SnSi2N4 (P21/m)

The starting structure is that of Si3N4 (P6_3/m), with 1/3 of the Si replaced by Sn in one ordered arrangement.

We optimised the atoms and lattice with plane-wave r2SCAN in VASP, keeping the symmetry. We then ran the hybrid HSE06@PBE (GPAW) on the result. For comparison we relaxed it with PBEsol (VASP).

Computing times, on virtual CPUs of a shared AMD EPYC server
Method | k-points | One run
r2SCAN (VASP) | 4×8×4 | not given
r2SCAN (GPAW) | 4×8×4 | 12 min on 8 CPUs
PBEsol (VASP) | 4×8×4 | not given
rSCAN (VASP) | 4×8×4 | not given
HSE06@PBE (GPAW) | 2×5×2 | 3.1 min on 4 CPUs
One run is the wall time to compute the 14-atom cell from scratch, at fixed geometry with those k-points, plus any analysis of its bands, orbitals and charges, which differs between methods.

{"space_group": "P21/m (No. 11)", "abc_angstrom": [7.962, 3.054, 8.095], "angles": [90, 119.05, 90], "sites": [["N", "2e", 0.6922, 0.25, 0.3486], ["N", "2e", 0.2861, 0.25, 0.3474], ["N", "2e", 0.6893, 0.25, 0.0067], ["N", "2e", 0.0302, 0.25, 0.6949], ["Si", "2e", 0.8388, 0.25, 0.2464], ["Si", "2e", 0.2187, 0.75, 0.41], ["Sn", "2e", 0.4046, 0.25, 0.1716]]}

Property | Method and value
Band gap (eV) | r2SCAN gives 2.71, HSE06@PBE gives 3.63, PBEsol gives 2.19
Formation energy (eV/atom) | r2SCAN gives −0.745, PBEsol gives −0.704
Volume per atom (Å³) | r2SCAN gives 12.29, PBEsol gives 12.33
Mean static permittivity | PBEsol gives 10.4
Bulk modulus (GPa) | PBEsol gives 194

In r2SCAN the gap is indirect; the valence edge is mainly N p; the conduction edge is mainly N s and Sn s. In GPAW, r2SCAN gives a formation energy of −0.673 eV/atom.

At 0 K, PBEsol finds no imaginary vibration at the zone centre.